Computed properties of Ga6P3NSb2 (Cm)

This crystal was derived from Ga3As2Sb (Cm; itself made from GaAs by substitution) by replacing As by P, then replacing 25% of the P by N in an ordered pattern.

The geometry is from r2SCAN (500 eV cutoff) under symmetry constraints. Values from PBEsol and the machine-learned potential SevenNet-0 follow a separate relaxation.

Computing times, on virtual CPUs of a shared AMD EPYC server
Method | k-points | One run
r2SCAN | 7×4×7 | 2.7 min on 1 CPU
PBEsol | 7×4×7 | 1.9 min on 1 CPU
r2SCAN+SOC | 7×4×7 | 3 min on 4 CPUs
HSE06 | 7×4×7 | 2 min on 8 CPUs
SevenNet-0 | n/a | under 1 s on 1 CPU
One run is the wall time to compute the 12-atom cell from scratch, at fixed geometry with those k-points, plus any analysis of its bands, orbitals and charges, which differs between methods.

The formation energy's elemental references include orthorhombic P. The hardness isn't simulated, but is estimated as 0.151 times the shear modulus, by Teter's empirical rule. In tests on known covalent crystals, that was typically within 20% of the measured hardness, and at times 50% off. It leaves out the hardening of real samples by alloying, dopants and other defects.

The crystal is monoclinic (Cm). Its primitive cell in extended XYZ format, in Å:
12
Lattice="0 3.9084 0 -1.8033 0 7.6619 8.4209 -1.9542 -0.0343" pbc="T T T"
Ga -1.719 0 7.564
Ga 4.675 0 4.976
Ga 1.067 1.954 6.021
Ga 1.943 1.954 2.787
Ga -0.503 0 3.942
Ga 4.991 0 1.431
N 0.445 1.954 4.13
P 5.995 1.954 5.301
P 3.311 0 3.019
P 1.356 1.954 0.311
Sb 2.634 0 6.586
Sb 6.64 1.954 1.647

Property | Method and value
Formation energy (eV/atom) | r2SCAN gives −0.246, PBEsol gives −0.165, SevenNet-0 gives −0.174
Volume per atom (Å³) | r2SCAN gives 20.99, PBEsol gives 20.78, SevenNet-0 gives 21.65
Bulk modulus (GPa) | PBEsol gives 74, SevenNet-0 gives 55
Vickers hardness estimate (GPa) | PBEsol gives 6.0, SevenNet-0 gives 3.0

It has no band gap in r2SCAN. It has none in HSE06 either.

At 0 K, r2SCAN finds no imaginary vibration at the zone centre.